Computed properties of Nb2CrMoN2 (P21/m)

Nb2CrMoN2 was modelled from NbCrN (P4/nmm) by making a 2 + 2 superlattice of Cr and Mo (100) planes.

How was it computed?
VASP relaxed the cell in r2SCAN, with PBE PAW potentials (N, Cr, Nb_sv, Mo_sv), a 520 eV cutoff, Gaussian smearing of 0.1 eV. A copy was also relaxed with PBEsol (Quantum ESPRESSO) and the machine-learned potential PET-OMat-S.

Computing times, on virtual CPUs of a shared Intel Xeon server
Method | k-points | One run
r2SCAN (VASP) | 11×6×5 | not given
PBEsol (Quantum ESPRESSO) | 11×6×5 | 4.5 min on 16 CPUs
OFR2 (VASP) | 11×6×5 | not given
TPSS (VASP) | 11×6×5 | not given
PET-OMat-S | n/a | under 1 s on 1 CPU
One run is the wall time to compute the 12-atom cell from scratch, at fixed geometry with those k-points, plus any analysis of its bands, orbitals and charges, which differs between methods.

The properties listed below are for a state with no moment on Cr. The density of states is a broadened average over interpolated bands, and can be 20% or more from the value at the Fermi level itself.

Where are the atoms?
The crystal is monoclinic, P21/m (No. 11), with a = 6.097 Å, b = 3.054 Å, c = 7.585 Å, β = 90.2°. Its sites are N 2e (0.374, 1/4, 0.372), 2e (0.874, 1/4, 0.363); Mo 2e (0.366, 1/4, 0.090); Cr 2e (0.882, 1/4, 0.092); Nb 2e (0.373, 1/4, 0.671), 2e (0.121, 3/4, 0.330).

What does the calculation predict?
Method | Formation energy (eV/atom) | Volume per atom (Å³) | Bulk modulus (GPa) | Density of states within 0.4 eV of E_F (states/eV per atom)
r2SCAN | −0.865 | 11.77 | n/a | 0.34
PBEsol | −0.917 | 11.53 | n/a | 0.36
PET-OMat-S | −0.691 | 12.03 | 272 | n/a

It has no band gap in r2SCAN, and the states at the Fermi level are mainly Nb d and Cr d.

What is known of its stability?
At 0 K, PET-OMat-S finds no imaginary vibration in a supercell of 24 atoms.